Relaxed structures: Ba2TiPbO6

One point defect at a time was put into Ba2TiPbO6: O vacancy; Ba vacancy. The perfect cell has 30 atoms. Its lattice was held, and the atoms relaxed.

A neutral O vacancy in Ba2TiPbO6 (Fm-3m), 30-atom cell, relaxed in PBEsol (Quantum ESPRESSO):
29
Lattice="0 4.1206 -4.1206 0 4.1206 4.1206 12.3618 0 4.1206" pbc="T T T"
O 0.193 4.121 -2.226
O 4.158 4.121 -1.928
O 0.193 1.895 0
O 4.158 2.193 0
Pb 0.045 4.121 0
O 2.13 4.121 0
Ti 4.099 4.121 0
O 6.089 4.121 0
Pb 8.155 4.121 0
O 10.393 4.121 0
Ti 12.194 4.121 0
O 4.158 6.049 0
O 0.193 6.347 0
O 4.158 4.121 1.928
Ba 2.065 2.06 2.06
Ba 6.008 2.06 2.06
Ba 10.207 2.06 2.06
Ba 2.065 6.181 2.06
Ba 6.008 6.181 2.06
Ba 10.207 6.181 2.06
O 0.193 4.121 2.226
O 8.324 4.121 2.159
O 8.324 2.159 4.121
Pb 3.667 4.121 4.121
O 6.283 4.121 4.121
Ti 8.07 4.121 4.121
O 10.357 4.121 4.121
O 8.324 6.083 4.121
O 8.324 4.121 6.083

A neutral Ba vacancy in Ba2TiPbO6 (Fm-3m), 30-atom cell, spin-polarized, relaxed in PBEsol (Quantum ESPRESSO):
{"group": "I-4m2", "cell": {"a": 5.827, "c": 24.724}, "sites": [["Ba", "2d", 0, 0.5, 0.75], ["Ba", "4f", 0, 0.5, 0.0865], ["Ba", "4f", 0, 0.5, 0.5826], ["O", "4e", 0, 0, 0.0797], ["O", "4e", 0, 0, 0.2557], ["O", "4e", 0, 0, 0.4141], ["O", "8g", 0.2368, 0.2368, 0], ["O", "16j", 0.23, 0.2455, 0.663], ["Pb", "2b", 0, 0, 0.5], ["Pb", "4e", 0, 0, 0.1693], ["Ti", "2a", 0, 0, 0], ["Ti", "4e", 0, 0, 0.33]]}
